Relaxed structures: AuCu

Films of AuCu with (110) faces were cut to different thicknesses. Each has the bulk's composition, and bare surfaces. The in-plane lattice was held at the bulk's, and all atoms relaxed.

The (110) surface of AuCu (Pm-3m), 4.3 Å film, relaxed in r2SCAN:
4
Lattice="3.0722 0 0 0 4.3447 0 0 0 15.1566" pbc="T T F"
Au 1.536 0 6.372
Cu 0 2.172 6.669
Cu 0 0 8.488
Au 1.536 2.172 8.784

The (110) surface of AuCu (Pm-3m), 4.3 Å film, relaxed in PBEsol:
4
Lattice="3.0495 0 0 0 4.3127 0 0 0 15.1566" pbc="T T F"
Au 1.525 0 6.412
Cu 0 2.156 6.638
Cu 0 0 8.518
Au 1.525 2.156 8.744

The (110) surface of AuCu (Pm-3m), 4.3 Å film, relaxed in r2SCAN+SOC:
4
Lattice="3.0659 0 0 0 4.3358 0 0 0 15.1566" pbc="T T F"
Au 1.533 0 6.403
Cu 0 2.168 6.639
Cu 0 0 8.518
Au 1.533 2.168 8.754

The (110) surface of AuCu (Pm-3m), 6.5 Å film, relaxed in r2SCAN:
6
Lattice="3.0722 0 0 0 4.3447 0 0 0 17.3131" pbc="T T F"
Au 1.536 0 6.494
Cu 0 2.172 6.514
Cu 0 0 8.657
Au 1.536 2.172 8.657
Au 1.536 0 10.819
Cu 0 2.172 10.799

The (110) surface of AuCu (Pm-3m), 6.5 Å film, relaxed in PBEsol:
6
Lattice="3.0495 0 0 0 4.3127 0 0 0 17.3131" pbc="T T F"
Au 1.525 0 6.523
Cu 0 2.156 6.523
Cu 0 0 8.657
Au 1.525 2.156 8.657
Au 1.525 0 10.791
Cu 0 2.156 10.79

The (110) surface of AuCu (Pm-3m), 6.5 Å film, relaxed in r2SCAN+SOC:
6
Lattice="3.0659 0 0 0 4.3358 0 0 0 17.3131" pbc="T T F"
Au 1.533 0 6.511
Cu 0 2.168 6.515
Cu 0 0 8.657
Au 1.533 2.168 8.657
Au 1.533 0 10.802
Cu 0 2.168 10.798

The (110) surface of AuCu (Pm-3m), 8.6 Å film, relaxed in r2SCAN:
8
Lattice="3.0722 0 0 0 4.3447 0 0 0 19.4697" pbc="T T F"
Au 1.536 0 6.413
Cu 0 2.172 6.579
Cu 0 0 8.54
Au 1.536 2.172 8.741
Au 1.536 0 10.728
Cu 0 2.172 10.93
Cu 0 0 12.891
Au 1.536 2.172 13.057

The (110) surface of AuCu (Pm-3m), 8.6 Å film, relaxed in PBEsol:
8
Lattice="3.0495 0 0 0 4.3127 0 0 0 19.4697" pbc="T T F"
Au 1.525 0 6.461
Cu 0 2.156 6.579
Cu 0 0 8.576
Au 1.525 2.156 8.729
Au 1.525 0 10.74
Cu 0 2.156 10.894
Cu 0 0 12.891
Au 1.525 2.156 13.009

The (110) surface of AuCu (Pm-3m), 8.6 Å film, relaxed in r2SCAN+SOC:
8
Lattice="3.0659 0 0 0 4.3358 0 0 0 19.4697" pbc="T T F"
Au 1.533 0 6.44
Cu 0 2.168 6.571
Cu 0 0 8.562
Au 1.533 2.168 8.732
Au 1.533 0 10.737
Cu 0 2.168 10.908
Cu 0 0 12.899
Au 1.533 2.168 13.029

The (110) surface of AuCu (Pm-3m), 10.8 Å film, relaxed in r2SCAN:
10
Lattice="3.0722 0 0 0 4.3447 0 0 0 21.6262" pbc="T T F"
Au 1.536 0 6.473
Cu 0 2.172 6.521
Cu 0 0 8.616
Au 1.536 2.172 8.668
Au 1.536 0 10.813
Cu 0 2.172 10.813
Cu 0 0 13.01
Au 1.536 2.172 12.958
Cu 0 2.172 15.105
Au 1.536 0 15.153

The (110) surface of AuCu (Pm-3m), 10.8 Å film, relaxed in PBEsol:
10
Lattice="3.0495 0 0 0 4.3127 0 0 0 21.6262" pbc="T T F"
Au 1.525 0 6.521
Cu 0 2.156 6.54
Cu 0 0 8.644
Au 1.525 2.156 8.678
Au 1.525 0 10.813
Cu 0 2.156 10.813
Au 1.525 2.156 12.948
Cu 0 0 12.982
Au 1.525 0 15.106
Cu 0 2.156 15.086

The (110) surface of AuCu (Pm-3m), 10.8 Å film, relaxed in r2SCAN+SOC:
10
Lattice="3.0659 0 0 0 4.3358 0 0 0 21.6262" pbc="T T F"
Au 1.533 0 6.495
Cu 0 2.168 6.522
Cu 0 0 8.629
Au 1.533 2.168 8.67
Au 1.533 0 10.813
Cu 0 2.168 10.813
Cu 0 0 12.997
Au 1.533 2.168 12.956
Au 1.533 0 15.131
Cu 0 2.168 15.104
